Relaxed structures: BaFe2As2

The amount of Co in BaFe2As2 was varied, by putting it in place of one Fe atom in cells of 25 and 10 atoms. In each cell the atoms and the lattice relaxed.

BaFe2As2 (I4/mmm), relaxed in AM05 (SIESTA):
{"group": "I4/mmm", "cell": {"a": 3.929, "c": 12.311}, "sites": [["As", "4e", 0, 0, 0.3484], ["Ba", "2a", 0, 0, 0], ["Fe", "4d", 0, 0.5, 0.25]]}

Co substituting for Fe in BaFe2As2 (I4/mmm), 10% Co, relaxed in PBEsol (VASP):
{"group": "I-4", "cell": {"a": 8.715, "c": 12.402}, "sites": [["As", "4f", 0, 0.5, 0.097], ["As", "8g", 0.1004, 0.7988, 0.9029], ["As", "8g", 0.1006, 0.8002, 0.5971], ["Ba", "2d", 0, 0.5, 0.75], ["Ba", "8g", 0.0998, 0.8002, 0.2497], ["Co", "2a", 0, 0, 0], ["Fe", "2b", 0, 0, 0.5], ["Fe", "8g", 0.0996, 0.3002, 0.5005], ["Fe", "8g", 0.0999, 0.2991, 0.0001]]}

Co substituting for Fe in BaFe2As2 (I4/mmm), 10% Co, relaxed in AM05 (SIESTA):
{"group": "I-4", "cell": {"a": 8.769, "c": 12.373}, "sites": [["As", "4f", 0, 0.5, 0.0982], ["As", "8g", 0.1005, 0.2011, 0.5985], ["As", "8g", 0.1007, 0.2, 0.9013], ["Ba", "2d", 0, 0.5, 0.75], ["Ba", "8g", 0.0998, 0.1998, 0.2503], ["Co", "2b", 0, 0, 0.5], ["Fe", "2a", 0, 0, 0], ["Fe", "8g", 0.0997, 0.6999, 0.9994], ["Fe", "8g", 0.0999, 0.7009, 0.5]]}
